Relaxed structures: RbCl

The amount of S in RbCl was varied, by putting it in place of one Cl atom (site 2 of 2) in cells of 28, 16 and 8 atoms. In each cell the atoms and the lattice relaxed.

RbCl (R3m), relaxed in r2SCAN:
{"group": "R3m", "cell": {"a": 4.56, "c": 24.064}, "sites": [["Cl", "3a", 0, 0, 0.4173], ["Cl", "3a", 0, 0, 0.5855], ["Rb", "3a", 0, 0, 0.0008], ["Rb", "3a", 0, 0, 0.1688]]}

S substituting for Cl (site 2 of 2) in RbCl (R3m), 7.14% S, spin-polarized, relaxed in r2SCAN:
{"group": "R3", "cell": {"a": 12.16, "c": 23.861}, "sites": [["Cl", "3a", 0, 0, 0.8528], ["Cl", "9b", 0.0438, 0.8108, 0.6814], ["Cl", "9b", 0.0471, 0.8097, 0.5122], ["Cl", "9b", 0.1418, 0.4331, 0.0144], ["Cl", "9b", 0.1446, 0.4324, 0.8443], ["Rb", "3a", 0, 0, 0.4295], ["Rb", "3a", 0, 0, 0.5972], ["Rb", "9b", 0.0438, 0.8072, 0.2638], ["Rb", "9b", 0.049, 0.8062, 0.0942], ["Rb", "9b", 0.1336, 0.4175, 0.598], ["Rb", "9b", 0.143, 0.4308, 0.4308], ["S", "3a", 0, 0, 0.0091]]}

S substituting for Cl (site 2 of 2) in RbCl (R3m), 7.14% S, spin-polarized, relaxed in PBEsol:
{"group": "R3", "cell": {"a": 12.052, "c": 23.467}, "sites": [["Cl", "3a", 0, 0, 0.1427], ["Cl", "9b", 0.0409, 0.233, 0.6521], ["Cl", "9b", 0.0451, 0.2336, 0.8226], ["Cl", "9b", 0.1414, 0.712, 0.1547], ["Cl", "9b", 0.145, 0.7099, 0.9848], ["Rb", "3a", 0, 0, 0.4028], ["Rb", "3a", 0, 0, 0.5706], ["Rb", "9b", 0.0461, 0.2363, 0.2352], ["Rb", "9b", 0.0506, 0.2523, 0.0681], ["Rb", "9b", 0.1399, 0.7096, 0.4028], ["Rb", "9b", 0.1417, 0.7153, 0.5739], ["S", "3a", 0, 0, 0.9955]]}

S substituting for Cl (site 2 of 2) in RbCl (R3m), 12.5% S, spin-polarized, relaxed in r2SCAN:
{"group": "R3m", "cell": {"a": 9.246, "c": 23.726}, "sites": [["Cl", "3a", 0, 0, 0.577], ["Cl", "9b", 0.0014, 0.5007, 0.4141], ["Cl", "9b", 0.1672, 0.3343, 0.9176], ["Rb", "3a", 0, 0, 0.8317], ["Rb", "3a", 0, 0, 0], ["Rb", "9b", 0.0098, 0.5049, 0.8308], ["Rb", "9b", 0.1699, 0.3398, 0.3325], ["S", "3a", 0, 0, 0.4171]]}

S substituting for Cl (site 2 of 2) in RbCl (R3m), 12.5% S, spin-polarized, relaxed in PBEsol:
{"group": "R3m", "cell": {"a": 9.167, "c": 23.31}, "sites": [["Cl", "3a", 0, 0, 0.5746], ["Cl", "9b", 0.0019, 0.5009, 0.4138], ["Cl", "9b", 0.1672, 0.3345, 0.9177], ["Rb", "3a", 0, 0, 0.8314], ["Rb", "3a", 0, 0, 0.9999], ["Rb", "9b", 0.0113, 0.5057, 0.8304], ["Rb", "9b", 0.1687, 0.3373, 0.3332], ["S", "3a", 0, 0, 0.4199]]}

S substituting for Cl (site 2 of 2) in RbCl (R3m), 25% S, spin-polarized, relaxed in r2SCAN:
8
Lattice="2.2452 -3.8888 0 -2.2452 -3.8888 0 2.2452 1.2963 -16.6899" pbc="T T T"
Rb 0 -2.593 -16.653
Cl 2.245 -3.889 -14.653
Rb 2.245 -1.296 -12.626
Cl 2.245 -3.889 -10.57
Rb 2.245 -1.296 -8.542
S 0 -2.593 -6.308
Rb 2.245 -3.889 -4.045
Cl 0 -2.593 -1.99

S substituting for Cl (site 2 of 2) in RbCl (R3m), 25% S, spin-polarized, relaxed in PBEsol:
8
Lattice="2.2193 -3.844 0 -2.2193 -3.844 0 2.2193 1.2813 -16.4782" pbc="T T T"
Rb 0 -2.563 -16.442
Cl 2.219 -3.844 -14.464
Rb 2.219 -1.281 -12.466
Cl 2.219 -3.844 -10.436
Rb 2.219 -1.281 -8.428
S 0 -2.563 -6.226
Rb 2.219 -3.844 -3.999
Cl 0 -2.563 -1.97
